Relaxed structures: Ti5Mo3Al4N4

The amount of Cd in Ti5Mo3Al4N4 was varied, by putting it in place of one Al atom (site 1 of 4) in cells of 48 and 16 atoms. In each cell the atoms and the lattice relaxed.

Ti5Mo3Al4N4 (P3m1), relaxed in PBEsol:
{"group": "P3m1", "cell": {"a": 2.966, "c": 26.917}, "sites": [["Al", "1b", "1/3", "2/3", 0.3746], ["Al", "1b", "1/3", "2/3", 0.8755], ["Al", "1c", "2/3", "1/3", 0.1252], ["Al", "1c", "2/3", "1/3", 0.6259], ["Mo", "1b", "1/3", "2/3", 0.2057], ["Mo", "1b", "1/3", "2/3", 0.7062], ["Mo", "1c", "2/3", "1/3", 0.9558], ["N", "1a", 0, 0, 0.0011], ["N", "1a", 0, 0, 0.2507], ["N", "1a", 0, 0, 0.4999], ["N", "1a", 0, 0, 0.7514], ["Ti", "1b", "1/3", "2/3", 0.0428], ["Ti", "1b", "1/3", "2/3", 0.5429], ["Ti", "1c", "2/3", "1/3", 0.292], ["Ti", "1c", "2/3", "1/3", 0.4571], ["Ti", "1c", "2/3", "1/3", 0.7932]]}

Ti5Mo3Al4N4 (P3m1), relaxed in HSE06:
{"group": "P3m1", "cell": {"a": 2.969, "c": 26.871}, "sites": [["Al", "1b", "1/3", "2/3", 0.3742], ["Al", "1b", "1/3", "2/3", 0.876], ["Al", "1c", "2/3", "1/3", 0.1255], ["Al", "1c", "2/3", "1/3", 0.6263], ["Mo", "1b", "1/3", "2/3", 0.2054], ["Mo", "1b", "1/3", "2/3", 0.7064], ["Mo", "1c", "2/3", "1/3", 0.9558], ["N", "1a", 0, 0, 0.0013], ["N", "1a", 0, 0, 0.2506], ["N", "1a", 0, 0, 0.4997], ["N", "1a", 0, 0, 0.7518], ["Ti", "1b", "1/3", "2/3", 0.0427], ["Ti", "1b", "1/3", "2/3", 0.543], ["Ti", "1c", "2/3", "1/3", 0.2915], ["Ti", "1c", "2/3", "1/3", 0.4565], ["Ti", "1c", "2/3", "1/3", 0.7933]]}

Cd substituting for Al (site 1 of 4) in Ti5Mo3Al4N4 (P3m1), 8.33% Cd, relaxed in r2SCAN:
{"group": "P31m", "cell": {"a": 5.165, "c": 27.224}, "sites": [["Al", "1a", 0, 0, 0.1244], ["Al", "2b", "1/3", "2/3", 0.1244], ["Al", "2b", "1/3", "2/3", 0.6254], ["Al", "3c", 0, 0.6673, 0.3728], ["Al", "3c", 0, 0.6675, 0.8759], ["Cd", "1a", 0, 0, 0.6253], ["Mo", "1a", 0, 0, 0.2935], ["Mo", "1a", 0, 0, 0.796], ["Mo", "2b", "1/3", "2/3", 0.2935], ["Mo", "2b", "1/3", "2/3", 0.7965], ["Mo", "3c", 0, 0.6666, 0.045], ["N", "3c", 0, "1/3", 0.4987], ["N", "3c", 0, 0.3334, 0.9993], ["N", "3c", 0, 0.3334, 0.2479], ["N", "3c", 0, 0.3338, 0.7504], ["Ti", "1a", 0, 0, 0.4556], ["Ti", "1a", 0, 0, 0.9579], ["Ti", "2b", "1/3", "2/3", 0.4551], ["Ti", "2b", "1/3", "2/3", 0.9578], ["Ti", "3c", 0, 0.6633, 0.7102], ["Ti", "3c", 0, 0.6635, 0.5407], ["Ti", "3c", 0, 0.6667, 0.2064]]}

Cd substituting for Al (site 1 of 4) in Ti5Mo3Al4N4 (P3m1), 8.33% Cd, relaxed in PBEsol:
{"group": "P31m", "cell": {"a": 5.157, "c": 26.955}, "sites": [["Al", "1a", 0, 0, 0.1243], ["Al", "2b", "1/3", "2/3", 0.1243], ["Al", "2b", "1/3", "2/3", 0.6255], ["Al", "3c", 0, 0.6672, 0.3726], ["Al", "3c", 0, 0.6673, 0.876], ["Cd", "1a", 0, 0, 0.6255], ["Mo", "1a", 0, 0, 0.2927], ["Mo", "1a", 0, 0, 0.7954], ["Mo", "2b", "1/3", "2/3", 0.2928], ["Mo", "2b", "1/3", "2/3", 0.7959], ["Mo", "3c", 0, 0.6667, 0.0443], ["N", "3c", 0, 0.3333, 0.4987], ["N", "3c", 0, 0.3334, 0.9995], ["N", "3c", 0, 0.3334, 0.248], ["N", "3c", 0, 0.3337, 0.7508], ["Ti", "1a", 0, 0, 0.4558], ["Ti", "1a", 0, 0, 0.9584], ["Ti", "2b", "1/3", "2/3", 0.4554], ["Ti", "2b", "1/3", "2/3", 0.9583], ["Ti", "3c", 0, 0.6636, 0.7107], ["Ti", "3c", 0, 0.6638, 0.5404], ["Ti", "3c", 0, 0.6667, 0.2067]]}

Cd substituting for Al (site 1 of 4) in Ti5Mo3Al4N4 (P3m1), 8.33% Cd, relaxed in HSE06:
{"group": "P31m", "cell": {"a": 5.162, "c": 26.957}, "sites": [["Al", "1a", 0, 0, 0.124], ["Al", "2b", "1/3", "2/3", 0.124], ["Al", "2b", "1/3", "2/3", 0.6257], ["Al", "3c", 0, 0.6674, 0.372], ["Al", "3c", 0, 0.6677, 0.8761], ["Cd", "1a", 0, 0, 0.6259], ["Mo", "1a", 0, 0, 0.2923], ["Mo", "1a", 0, 0, 0.7956], ["Mo", "2b", "1/3", "2/3", 0.2924], ["Mo", "2b", "1/3", "2/3", 0.7964], ["Mo", "3c", 0, 0.6666, 0.0444], ["N", "3c", 0, 0.3334, 0.9994], ["N", "3c", 0, 0.3335, 0.2474], ["N", "3c", 0, 0.3335, 0.4987], ["N", "3c", 0, 0.3343, 0.751], ["Ti", "1a", 0, 0, 0.4556], ["Ti", "1a", 0, 0, 0.9589], ["Ti", "2b", "1/3", "2/3", 0.455], ["Ti", "2b", "1/3", "2/3", 0.9588], ["Ti", "3c", 0, 0.6629, 0.7114], ["Ti", "3c", 0, 0.6633, 0.5406], ["Ti", "3c", 0, 0.6667, 0.2067]]}

Cd substituting for Al (site 1 of 4) in Ti5Mo3Al4N4 (P3m1), 25% Cd, relaxed in r2SCAN:
16
Lattice="2.9949 0 0 -1.4974 2.5936 0 0 0 27.3905" pbc="T T T"
Ti 0 1.729 1.11
Al 1.497 0.865 3.335
Mo 0 1.729 5.506
N 0 0 6.758
Ti 1.497 0.865 7.795
Cd 0 1.729 10.259
Ti 1.497 0.865 12.71
N 0 0 13.818
Ti 0 1.729 15.002
Al 1.497 0.865 17.245
Mo 0 1.729 19.391
N 0 0 20.63
Ti 1.497 0.865 21.76
Al 0 1.729 23.984
Mo 1.497 0.865 26.137
N 0 0 27.376

Cd substituting for Al (site 1 of 4) in Ti5Mo3Al4N4 (P3m1), 25% Cd, relaxed in PBEsol:
16
Lattice="2.9907 0 0 -1.4954 2.5901 0 0 0 27.0874" pbc="T T T"
Ti 0 1.727 1.085
Al 1.495 0.863 3.303
Mo 0 1.727 5.47
N 0 0 6.681
Ti 1.495 0.863 7.711
Cd 0 1.727 10.143
Ti 1.495 0.863 12.563
N 0 0 13.658
Ti 0 1.727 14.817
Al 1.495 0.863 17.048
Mo 0 1.727 19.196
N 0 0 20.398
Ti 1.495 0.863 21.503
Al 0 1.727 23.72
Mo 1.495 0.863 25.872
N 0 0 27.074

Cd substituting for Al (site 1 of 4) in Ti5Mo3Al4N4 (P3m1), 25% Cd, relaxed in HSE06:
16
Lattice="2.9966 0 0 -1.4983 2.5951 0 0 0 27.107" pbc="T T T"
Ti 0 1.73 1.064
Al 1.498 0.865 3.292
Mo 0 1.73 5.451
N 0 0 6.676
Ti 1.498 0.865 7.674
Cd 0 1.73 10.141
Ti 1.498 0.865 12.595
N 0 0 13.68
Ti 0 1.73 14.857
Al 1.498 0.865 17.092
Mo 0 1.73 19.226
N 0 0 20.429
Ti 1.498 0.865 21.525
Al 0 1.73 23.746
Mo 1.498 0.865 25.879
N 0 0 27.086
